Relaxed structures: Pb6SeS5

The amount of Bi in Pb6SeS5 was varied, by putting it in place of one Pb atom (site 1 of 2) in cells of 36 and 12 atoms. In each cell the atoms and the lattice relaxed.

Pb6SeS5 (C2/m), relaxed in LAK (VASP):
{"group": "C2/m", "cell": {"a": 7.489, "b": 12.982, "c": 7.494, "beta": 109.5}, "sites": [["Pb", "4i", 0.2465, 0, 0.2569], ["Pb", "8j", 0.2461, 0.1698, 0.7489], ["S", "2c", 0, 0, 0.5], ["S", "4g", 0, 0.1684, 0], ["S", "4h", 0, 0.3361, 0.5], ["Se", "2b", 0, 0.5, 0]]}

Pb6SeS5 (C2/m), relaxed in vdW-DF (SIESTA):
{"group": "C2/m", "cell": {"a": 7.579, "b": 13.13, "c": 7.582, "beta": 109.49}, "sites": [["Pb", "4i", 0.2452, 0, 0.2546], ["Pb", "8j", 0.2457, 0.17, 0.7475], ["S", "2c", 0, 0, 0.5], ["S", "4g", 0, 0.1675, 0], ["S", "4h", 0, 0.3355, 0.5], ["Se", "2b", 0, 0.5, 0]]}

Bi substituting for Pb (site 1 of 2) in Pb6SeS5 (C2/m), 5.56% Bi, relaxed in PBE (VASP):
36
Lattice="0.0002 -3.0365 -9.0437 -9.0437 -3.0365 0.0002 0.0018 12.1408 0.0018" pbc="T T T"
Bi -9.041 -6.016 -9.041
S -8.998 -3.121 -8.998
S -2.891 -3.022 -9.031
Pb -3.051 -0.011 -8.993
S -6.172 6.074 -9.021
Pb -3.065 6.068 -9.034
S -9.021 6.074 -6.172
Pb -3.018 3.041 -6.066
Se -6.03 -3.037 -6.03
S -3.026 0.002 -6.002
Pb -0.048 0.009 -6.028
Pb -6.019 0.051 -6.019
S -6.033 3.031 -6.033
S -0.002 3.036 -6.022
Pb -6.012 6.009 -6.012
Pb -0.009 6.044 -5.963
S -3.01 6.069 -6.045
Pb -2.973 9.092 -6.024
Pb -8.993 -0.011 -3.051
Pb -9.034 6.068 -3.065
Pb -3.024 -0.057 -3.024
S -6.002 0.002 -3.026
Pb -6.066 3.041 -3.018
Se -3.008 3.041 -3.008
S -6.045 6.069 -3.01
Pb -3.023 6.125 -3.023
S -0.024 6.086 -2.993
Pb -6.024 9.092 -2.973
S -3.009 9.109 -3.009
S -9.031 -3.022 -2.891
Pb -6.028 0.009 -0.048
S -6.022 3.036 -0.002
Pb -5.963 6.044 -0.009
Pb -0.003 6.018 -0.003
S -2.993 6.086 -0.024
Se -0.036 9.163 -0.036

Bi substituting for Pb (site 1 of 2) in Pb6SeS5 (C2/m), 5.56% Bi, relaxed in vdW-DF (SIESTA):
36
Lattice="0.0009 -3.1074 -9.2654 -9.2654 -3.1074 0.0009 -0.0005 12.431 -0.0005" pbc="T T T"
S -2.965 -3.092 -9.254
Pb -3.14 6.211 -9.254
S -9.223 -3.181 -9.223
Pb -3.121 -0.013 -9.211
S -6.32 6.228 -9.246
S -9.246 6.228 -6.32
Se -6.177 -3.104 -6.177
Pb -0.053 0.007 -6.182
Pb -6.17 0.054 -6.17
S -6.181 3.109 -6.181
Pb -3.089 3.113 -6.219
S -0.002 3.114 -6.17
Pb -6.163 6.151 -6.163
S -3.087 6.217 -6.193
Pb -3.045 9.309 -6.175
S -3.1 0.005 -6.149
Pb -0.009 6.185 -6.11
Pb -3.095 -0.06 -3.095
Pb -9.211 -0.013 -3.121
S -6.149 0.005 -3.1
Pb -6.219 3.113 -3.089
Se -3.082 3.116 -3.082
Pb -9.254 6.211 -3.14
S -6.193 6.217 -3.087
S -0.024 6.233 -3.072
Pb -3.098 6.274 -3.098
S -3.086 9.329 -3.086
S -9.254 -3.092 -2.965
Pb -6.175 9.309 -3.045
Pb -6.182 0.007 -0.053
Bi 0 0.054 0
S -6.17 3.114 -0.002
Pb -6.11 6.185 -0.009
S -3.072 6.233 -0.024
Pb -0.001 6.155 -0.001
Se -0.038 9.391 -0.038

Bi substituting for Pb (site 1 of 2) in Pb6SeS5 (C2/m), 16.7% Bi, relaxed in PBE (VASP) (doubtful):
12
Lattice="-3.0193 5.9972 -3.0193 3.0971 6.0751 3.0971 5.971 -2.9986 -2.9517" pbc="T T T"
S 3.014 3.035 -3.069
Pb 0.034 2.986 -3.011
S -0.118 6.033 -2.957
Pb 2.96 -0.012 -2.918
Pb 2.955 6.044 -2.936
Bi -0.008 0.052 -0.008
S 0.048 2.937 0.048
Pb 3.035 3.045 0.004
Pb 0.04 5.979 0.04
Se 0.038 9.107 0.038
S 6.159 3.062 0.107
S 3.059 6.06 0.187

Bi substituting for Pb (site 1 of 2) in Pb6SeS5 (C2/m), 16.7% Bi, relaxed in LAK (VASP):
12
Lattice="-2.9927 6.1064 -2.9927 3.2154 6.3323 3.2154 6.0284 -3.0532 -3.0357" pbc="T T T"
S 3.121 3.238 -3.003
Pb 3.056 6.124 -3.004
S 0.032 6.292 -2.907
Pb 3.025 3.071 0.021
Pb 0.023 6.197 0.023
S 0.14 2.913 0.14
Pb 3.236 9.334 0.148
S 6.393 3.363 0.228
Pb 6.176 6.28 0.2
Se 0.162 9.232 0.162
S 3.264 6.417 0.365
Bi 3.139 6.403 3.139

Bi substituting for Pb (site 1 of 2) in Pb6SeS5 (C2/m), 16.7% Bi, relaxed in vdW-DF (SIESTA):
12
Lattice="-3.0285 6.0801 -3.0285 3.2349 6.2883 3.2349 6.0889 -3.0401 -3.0604" pbc="T T T"
Pb 0.067 3.02 -3.051
S 3.117 3.113 -3.116
Pb 3.038 -0.02 -2.994
S -0.055 6.153 -2.972
Pb 3.096 6.187 -2.95
Bi -0.007 0.053 -0.007
Pb 3.139 3.147 0.035
S 0.084 3.026 0.084
S 6.332 3.203 0.15
Pb 0.107 6.125 0.107
Se 0.128 9.327 0.128
S 3.21 6.243 0.243
